Relaxed structures: MnCo2Ge

In MnCo2Ge, one Co atom in 16 was replaced by Ti or Cr. All runs used one cell of 32 atoms, in which the atoms and the lattice relaxed.

Ti substituting for Co in MnCo2Ge (Fm-3m), 1 in 16, spin-polarized, relaxed in PBEsol (doubtful):
{"group": "F-43m", "cell": {"a": 11.36}, "sites": [["Co", "4b", 0, 0, 0.5], ["Co", "4c", 0.25, 0.25, 0.25], ["Co", "4d", 0.25, 0.25, 0.75], ["Co", "24f", 0, 0, 0.25], ["Co", "24g", 0.0012, 0.25, 0.25], ["Ge", "16e", 0.1248, 0.1248, 0.3752], ["Ge", "16e", 0.1294, 0.1294, 0.8706], ["Mn", "16e", 0.1243, 0.1243, 0.6243], ["Mn", "16e", 0.1263, 0.1263, 0.1263], ["Ti", "4a", 0, 0, 0]]}

Cr substituting for Co in MnCo2Ge (Fm-3m), 1 in 16, spin-polarized, relaxed in PBEsol (doubtful):
{"group": "F-43m", "cell": {"a": 11.321}, "sites": [["Co", "4b", 0, 0, 0.5], ["Co", "4c", 0.25, 0.25, 0.25], ["Co", "4d", 0.25, 0.25, 0.75], ["Co", "24f", 0, 0, 0.2495], ["Co", "24g", 0.0015, 0.25, 0.25], ["Cr", "4a", 0, 0, 0], ["Ge", "16e", 0.125, 0.125, 0.375], ["Ge", "16e", 0.1276, 0.1276, 0.8724], ["Mn", "16e", 0.1243, 0.1243, 0.1243], ["Mn", "16e", 0.1246, 0.1246, 0.6246]]}
